Computed properties of MgNi2Ga (P42/mmc)

MgNi2Ga was built from MgPd2Ga (Fm-3m) by replacing Pd by Ni, then rearranging the Mg and Ga atoms into a pattern of space group P42/mmc.

The geometry is from r2SCAN (our DFT code, 500 eV cutoff) under symmetry constraints. Single-point runs followed with the hybrid HSE06 (our DFT code). Values from PBEsol (our DFT code) and the machine-learned potential MACE-MPA-0 follow a separate relaxation.

Computing times, on virtual CPUs of a shared AMD EPYC server
Method | k-points | One run
r2SCAN (our DFT code) | 5×5×5 | 51 s on 1 CPU
r2SCAN (GPAW) | 5×5×5 | not given
PBEsol (our DFT code) | 5×5×5 | 31 s on 1 CPU
r2SCAN+rVV10 (our DFT code) | 5×5×5 | 29 s on 1 CPU
HSE06 (our DFT code) | 5×5×5 | 44 s on 8 CPUs
MACE-MPA-0 | n/a | under 1 s on 1 CPU
One run is the wall time to compute the 16-atom cell from scratch, at fixed geometry with those k-points, plus any analysis of its bands, orbitals and charges, which differs between methods.

The properties listed below are for a state with no moment on Ni. HSE06 tends to make a metal's bands too wide and its moments too large, so a GGA is often nearer to measurement. The density of states is a broadened average over interpolated bands, and can be 20% or more from the value at the Fermi level itself.

data_MgNi2Ga
_symmetry_space_group_name_H-M 'P42/mmc'
_symmetry_Int_Tables_number 131
_cell_length_a 5.947
_cell_length_b 5.947
_cell_length_c 5.745
_cell_angle_alpha 90
_cell_angle_beta 90
_cell_angle_gamma 90
loop_
_atom_site_label
_atom_site_fract_x
_atom_site_fract_y
_atom_site_fract_z
Mg1 0 0.5 0
Mg2 0 0 0
Ga1 0.5 0.5 0
Ga2 0.5 0 0
Ni1 0.2646 0.2646 0.25

Property | r2SCAN | HSE06 | PBEsol | MACE-MPA-0
Formation energy (eV/atom) | −0.281 | n/a | −0.315 | −0.320
Volume per atom (Å³) | 12.70 | n/a | 12.64 | 13.18
Bulk modulus (GPa) | n/a | n/a | 127 | 115
Density of states within 0.4 eV of E_F (states/eV per atom) | 0.52 | 0.39 | 0.53 | n/a

It has no band gap in r2SCAN, and the states at the Fermi level are mainly Ni d. It has none in HSE06 either.

At 0 K, PBEsol finds no imaginary vibration at the zone centre. In r2SCAN another ordering, of space group Fm-3m, lies 19 meV/atom lower.